Relaxed structures: Ga3P2N

In a sheet of Ga3P2N, every P atom was replaced by As or Sb. Each began in the structure of Ga3P2N, and the atoms and the in-plane lattice relaxed within its symmetry.

A sheet of Ga3P2N, unstable to distortion according to a learned potential, relaxed in PBE (GPAW):
6
Lattice="6.4431 -0.0049 0 -3.2173 5.5823 0 0 0 13" pbc="T T F"
Ga 3.144 1.556 6.5
P -1.025 1.778 6.5
P 2.198 3.636 6.5
Ga -0.075 3.856 6.5
Ga -2.917 5.499 6.5
N -1.022 5.498 6.5

A sheet of Ga3P2N, unstable to distortion according to a learned potential, relaxed in r2SCAN (GPAW):
6
Lattice="6.369 -0.0048 0 -3.1803 5.5181 0 0 0 13" pbc="T T F"
Ga 3.108 1.538 6.5
P -1.013 1.758 6.5
P 2.173 3.594 6.5
Ga -0.075 3.812 6.5
Ga -2.883 5.436 6.5
N -1.01 5.435 6.5

A sheet of Ga3P2N, unstable to distortion according to a learned potential, relaxed in LDA (CP2K):
6
Lattice="6.2692 -0.0048 0 -3.1305 5.4317 0 0 0 13" pbc="T T F"
Ga 3.056 1.508 6.5
P -0.997 1.73 6.5
P 2.139 3.537 6.5
Ga -0.077 3.758 6.5
N -0.994 5.35 6.5
Ga -2.831 5.351 6.5

A sheet of Ga3As2N, unstable to distortion according to a learned potential, relaxed in PBEsol (VASP):
6
Lattice="6.472 -0.0049 0 -3.2318 5.6074 0 0 0 13" pbc="T T F"
Ga 3.128 1.51 6.5
As -1.029 1.786 6.5
As 2.208 3.652 6.5
Ga -0.106 3.926 6.5
Ga -2.869 5.524 6.5
N -1.027 5.523 6.5

A sheet of Ga3As2N, unstable to distortion according to a learned potential, relaxed in PBE (GPAW):
6
Lattice="6.6353 -0.005 0 -3.3133 5.7489 0 0 0 13" pbc="T T F"
Ga 3.212 1.558 6.5
As -1.055 1.831 6.5
As 2.264 3.744 6.5
Ga -0.103 4.015 6.5
Ga -2.953 5.663 6.5
N -1.052 5.662 6.5

A sheet of Ga3As2N, unstable to distortion according to a learned potential, relaxed in r2SCAN (GPAW):
6
Lattice="6.5183 -0.0049 0 -3.2548 5.6474 0 0 0 13" pbc="T T F"
Ga 3.159 1.537 6.5
As -1.037 1.799 6.5
As 2.224 3.678 6.5
Ga -0.098 3.938 6.5
Ga -2.908 5.563 6.5
N -1.034 5.562 6.5

A sheet of Ga3As2N, unstable to distortion according to a learned potential, relaxed in LDA (CP2K):
6
Lattice="6.4384 -0.0049 0 -3.215 5.5783 0 0 0 13" pbc="T T F"
Ga 3.114 1.507 6.5
As -1.024 1.777 6.5
As 2.197 3.633 6.5
Ga -0.103 3.901 6.5
Ga -2.86 5.495 6.5
N -1.021 5.494 6.5

A sheet of Ga3Sb2N, unstable to distortion according to a learned potential, relaxed in PBEsol (VASP):
6
Lattice="6.8699 -0.0052 0 -3.4305 5.9521 0 0 0 13" pbc="T T F"
Ga 3.266 1.51 6.5
Sb -1.093 1.896 6.5
Sb 2.344 3.876 6.5
Ga -0.167 4.261 6.5
Ga -2.938 5.864 6.5
N -1.09 5.862 6.5

A sheet of Ga3Sb2N, unstable to distortion according to a learned potential, relaxed in PBE (GPAW):
6
Lattice="6.9985 -0.0053 0 -3.4947 6.0636 0 0 0 13" pbc="T T F"
Ga 3.338 1.557 6.5
Sb -1.113 1.931 6.5
Sb 2.388 3.949 6.5
Ga -0.159 4.322 6.5
Ga -3.015 5.973 6.5
N -1.11 5.972 6.5

A sheet of Ga3Sb2N, unstable to distortion according to a learned potential, relaxed in r2SCAN (GPAW):
6
Lattice="6.9067 -0.0052 0 -3.4488 5.984 0 0 0 13" pbc="T T F"
Ga 3.295 1.537 6.5
Sb -1.098 1.906 6.5
Sb 2.356 3.897 6.5
Ga -0.157 4.265 6.5
Ga -2.975 5.895 6.5
N -1.095 5.894 6.5

A sheet of Ga3Sb2N, unstable to distortion according to a learned potential, relaxed in LDA (CP2K):
6
Lattice="6.8209 -0.0052 0 -3.406 5.9097 0 0 0 13" pbc="T T F"
Ga 3.248 1.507 6.5
Sb -1.085 1.882 6.5
Sb 2.327 3.849 6.5
Ga -0.161 4.222 6.5
Ga -2.926 5.822 6.5
N -1.082 5.82 6.5

A sheet of Ga3As2N, held on the lattice of Ga3P2N, relaxed in PBEsol (VASP):
6
Lattice="6.2988 -0.0048 0 -3.1453 5.4573 0 0 0 13" pbc="T T F"
Ga 3.048 1.477 6.5
As -1.002 1.738 6.5
As 2.149 3.554 6.5
Ga -0.099 3.814 6.5
Ga -2.8 5.376 6.5
N -0.999 5.375 6.5

A sheet of Ga3As2N, held on the lattice of Ga3P2N, relaxed in PBE (GPAW):
6
Lattice="6.4429 -0.0049 0 -3.2172 5.5822 0 0 0 13" pbc="T T F"
Ga 3.126 1.525 6.5
As -1.025 1.778 6.5
As 2.198 3.635 6.5
Ga -0.093 3.887 6.5
Ga -2.881 5.499 6.5
N -1.022 5.498 6.5

A sheet of Ga3As2N, held on the lattice of Ga3P2N, relaxed in r2SCAN (GPAW):
6
Lattice="6.3688 -0.0048 0 -3.1802 5.5179 0 0 0 13" pbc="T T F"
Ga 3.091 1.509 6.5
As -1.013 1.757 6.5
As 2.173 3.594 6.5
Ga -0.091 3.84 6.5
Ga -2.85 5.436 6.5
N -1.01 5.435 6.5

A sheet of Ga3As2N, held on the lattice of Ga3P2N, relaxed in LDA (CP2K):
6
Lattice="6.2692 -0.0048 0 -3.1305 5.4317 0 0 0 13" pbc="T T F"
Ga 3.036 1.474 6.5
As -0.997 1.73 6.5
As 2.139 3.537 6.5
Ga -0.096 3.792 6.5
N -0.994 5.35 6.5
Ga -2.792 5.351 6.5
